Relaxed structures: Mo2CuAl5

The amount of V in Mo2CuAl5 was varied, by putting it in place of one Mo atom (next to 8 Al and 4 Cu) in cells of 32 and 16 atoms. In each cell the atoms and the lattice relaxed.

V substituting for Mo (next to 8 Al and 4 Cu) in Mo2CuAl5 (P4/mmm), 12.5% V, relaxed in PBE (VASP):
{"group": "I4/mmm", "cell": {"a": 7.545, "c": 16.576}, "sites": [["Al", "4d", 0, 0.5, 0.25], ["Al", "4e", 0, 0, 0.2488], ["Al", "16n", 0, 0.2489, 0.1182], ["Al", "16n", 0, 0.2503, 0.3809], ["Cu", "8h", 0.2463, 0.2463, 0], ["Mo", "2b", 0, 0, 0.5], ["Mo", "4c", 0, 0.5, 0], ["Mo", "8f", 0.25, 0.25, 0.25], ["V", "2a", 0, 0, 0]]}

V substituting for Mo (next to 8 Al and 4 Cu) in Mo2CuAl5 (P4/mmm), 25% V, relaxed in PBE (VASP):
{"group": "I4/mmm", "cell": {"a": 5.331, "c": 16.561}, "sites": [["Al", "4e", 0, 0, 0.2497], ["Al", "16m", 0.2493, 0.2493, 0.3816], ["Cu", "4c", 0, 0.5, 0], ["Mo", "2a", 0, 0, 0], ["Mo", "4d", 0, 0.5, 0.25], ["V", "2b", 0, 0, 0.5]]}
